Relaxed structures: CuCd2GaS4

Biaxial strain was applied to CuCd2GaS4 in the (100) plane. Positive strain is tensile. Indices refer to the conventional cell of the ordered crystal (I-42m). On the tetragonal axes of the simpler crystal in which Cu and Ga aren't told apart, (100) is of the type {110}. The atoms and the rest of the lattice relaxed, so that the only stress is the imposed one.

CuCd2GaS4 (I-42m), -1.2% biaxial strain in the (100) plane, relaxed in PBE:
{"group": "I222", "cell": {"a": 5.544, "b": 5.699, "c": 11.255}, "sites": [["Cd", "4j", 0, 0.5, 0.2509], ["Cu", "2a", 0, 0, 0], ["Ga", "2c", 0, 0, 0.5], ["S", "8k", 0.2495, 0.2478, 0.6093]]}

CuCd2GaS4 (I-42m), -2.4% biaxial strain in the (100) plane, relaxed in PBE:
{"group": "I222", "cell": {"a": 5.476, "b": 5.786, "c": 11.118}, "sites": [["Cd", "4j", 0, 0.5, 0.2521], ["Cu", "2a", 0, 0, 0], ["Ga", "2c", 0, 0, 0.5], ["S", "8k", 0.2496, 0.2531, 0.1092]]}

CuCd2GaS4 (I-42m), -3.6% biaxial strain in the (100) plane, relaxed in PBE:
{"group": "I222", "cell": {"a": 5.409, "b": 5.873, "c": 10.982}, "sites": [["Cd", "4j", 0, 0.5, 0.2535], ["Cu", "2a", 0, 0, 0], ["Ga", "2c", 0, 0, 0.5], ["S", "8k", 0.2485, 0.2541, 0.1092]]}

CuCd2GaS4 (I-42m), -3.6% biaxial strain in the (100) plane, relaxed in r2SCAN:
{"group": "I222", "cell": {"a": 5.358, "b": 5.825, "c": 10.894}, "sites": [["Cd", "4j", 0, 0.5, 0.2538], ["Cu", "2a", 0, 0, 0], ["Ga", "2c", 0, 0, 0.5], ["S", "8k", 0.2494, 0.2554, 0.1089]]}

CuCd2GaS4 (I-42m), -3.6% biaxial strain in the (100) plane, other dimensions held, relaxed in PBE (doubtful):
{"group": "I222", "cell": {"a": 5.409, "b": 5.611, "c": 10.982}, "sites": [["Cd", "4j", 0, 0.5, 0.2515], ["Cu", "2a", 0, 0, 0], ["Ga", "2c", 0, 0, 0.5], ["S", "8k", 0.2488, 0.2514, 0.109]]}
